Relaxed structures: TiO2

In TiO2, every Ti atom was replaced by Si or Ge. Each began in the structure of TiO2, and the atoms and the lattice relaxed within its symmetry.

TiO2 (P21/c), relaxed in LDA+U (VASP):
{"group": "P2_1/c", "cell": {"a": 4.799, "b": 4.884, "c": 4.984, "beta": 99.96}, "sites": [["O", "4e", 0.0583, 0.7409, 0.5192], ["O", "4e", 0.43, 0.1632, 0.6603], ["Ti", "4e", 0.2213, 0.0474, 0.2931]]}

TiO2 (P21/c), relaxed in mBEEF (VASP):
{"group": "P2_1/c", "cell": {"a": 4.814, "b": 4.858, "c": 5.052, "beta": 99.77}, "sites": [["O", "4e", 0.0526, 0.7423, 0.5385], ["O", "4e", 0.437, 0.1805, 0.6456], ["Ti", "4e", 0.2245, 0.0532, 0.2875]]}

SiO2 (Pbcn), relaxed in LDA+U (VASP):
{"group": "Pbcn", "cell": {"a": 4.057, "b": 5.012, "c": 4.477}, "sites": [["O", "8d", 0.2317, 0.117, 0.5805], ["Si", "4c", 0, 0.1527, 0.25]]}

SiO2 (Pbcn), relaxed in mBEEF (VASP):
{"group": "Pbcn", "cell": {"a": 4.069, "b": 5.023, "c": 4.473}, "sites": [["O", "8d", 0.2304, 0.1185, 0.5803], ["Si", "4c", 0, 0.1515, 0.25]]}

GeO2 (started in Pbcn), relaxed in mBEEF (VASP):
{"group": "P2_1/c", "cell": {"a": 4.769, "b": 4.306, "c": 5.331, "beta": 90.01}, "sites": [["Ge", "4e", 0.25, 0.5001, 0.1579], ["O", "4e", 0.0786, 0.2308, 0.3853], ["O", "4e", 0.4214, 0.7307, 0.8853]]}

GeO2 (P21/c), held on the lattice of TiO2, relaxed in r2SCAN (our DFT code):
{"group": "P2_1/c", "cell": {"a": 4.804, "b": 4.867, "c": 5.04, "beta": 99.88}, "sites": [["Ge", "4e", 0.2372, 0.06, 0.2936], ["O", "4e", 0.0571, 0.7296, 0.6263], ["O", "4e", 0.4228, 0.1835, 0.6223]]}

GeO2 (P21/c), held on the lattice of TiO2, relaxed in LDA+U (VASP):
{"group": "P2_1/c", "cell": {"a": 4.799, "b": 4.883, "c": 4.985, "beta": 99.97}, "sites": [["Ge", "4e", 0.2366, 0.046, 0.2961], ["O", "4e", 0.0529, 0.7402, 0.5958], ["O", "4e", 0.4278, 0.1828, 0.6303]]}

GeO2 (P21/c), held on the lattice of TiO2, relaxed in mBEEF (VASP):
{"group": "P2_1/c", "cell": {"a": 4.813, "b": 4.857, "c": 5.052, "beta": 99.73}, "sites": [["Ge", "4e", 0.2294, 0.0863, 0.2834], ["O", "4e", 0.0646, 0.7144, 0.6447], ["O", "4e", 0.416, 0.1839, 0.6087]]}
